Cubic Tm3La2Co3Ga2 from first principles

The starting structure is that of La5Ru3Al2 (I213), with the La on one of its sites replaced by Tm, Ru replaced by Co, and Al replaced by Ga.

VASP relaxed the atoms and the lattice in PBE, with PBE PAW potentials (Co, Ga_d, La, Tm_3), a 520 eV cutoff, Gaussian smearing of 0.1 eV and 4×4×4 k-points along the computed cell's own vectors. The spins are collinear and spin–orbit coupling is left out, so no moment has an orbital part. An atom's moment is the part within a sphere round it, so the atoms' moments needn't add up to the cell's.

Computing times, on virtual CPUs of a shared Intel Xeon server
Method | k-points | Work | Runs | Total CPU time
PBE (VASP) | 4×4×4 | 1 cell of 20 atoms, relaxed | 4 | 7 h
A total includes any relaxation, mostly from another method's geometry, and further runs for band edges, spin states, other properties or references, whose cells and meshes can differ.

The 4f electrons of Tm are frozen in the core, as in Tm³⁺, so no computed moment includes theirs. By Hund's rules the free ion has 7 μB, from spin and orbit together, and a crystal's field can lower that. The PBE formation energy is against the pure elements, each relaxed by the same method, and has no fitted corrections. In a test on known compounds, such values lay typically 0.05 eV per atom from measured enthalpies, and over 0.18 in one case of ten. It doesn't show whether the crystal is stable against other compounds.

The crystal is cubic (I213). Its 20-atom cell in JSON:
{"lattice_angstrom": [[-4.7216, 4.7216, 4.7216], [4.7216, -4.7216, 4.7216], [4.7216, 4.7216, -4.7216]], "species": ["Co", "Co", "Co", "Co", "Co", "Co", "Ga", "Ga", "Ga", "Ga", "La", "La", "La", "La", "Tm", "Tm", "Tm", "Tm", "Tm", "Tm"], "fractional": [[0.25, 0.1235, 0.8735], [0.75, 0.3765, 0.6265], [0.8735, 0.25, 0.1235], [0.1235, 0.8735, 0.25], [0.6265, 0.75, 0.3765], [0.3765, 0.6265, 0.75], [0.5, 0.0, 0.8978], [0.6022, 0.6022, 0.6022], [0.8978, 0.5, 0.0], [0.0, 0.8978, 0.5], [0.2158, 0.2158, 0.2158], [0.5, 0.0, 0.2842], [0.2842, 0.5, 0.0], [0.0, 0.2842, 0.5], [0.25, 0.6947, 0.4447], [0.75, 0.8053, 0.0553], [0.4447, 0.25, 0.6947], [0.6947, 0.4447, 0.25], [0.0553, 0.75, 0.8053], [0.8053, 0.0553, 0.75]]}

Spin moments in μB, without the 4f electrons of Tm, in the same order of atoms:
PBE: 0.00 0.00 0.00 0.00 0.00 0.00 0.00 0.00 0.00 0.00 0.00 0.00 0.00 0.00 0.00 0.00 0.00 0.00 0.00 0.00

Property | Method and value
Net spin moment of the 20-atom cell, without the 4f electrons of Tm | PBE gives 0.00 μB
Formation energy | PBE gives −0.330 eV/atom
Volume | PBE gives 21.05 Å³ per atom

In PBE the state given has no atom with a moment of 0.1 μB or more, and no gap or one of under 0.1 eV. Its spins started with sizes of 2.5 μB on Co. The crystal was first relaxed from a start with parallel spins, and two other patterns of signs were then tried at that geometry. Both ended with much the same moments as the first. An order that wasn't tried may lie lower. The relaxation kept the symmetry of the atoms and their starting spins. Any distortions of under 0.02 Å were then averaged out.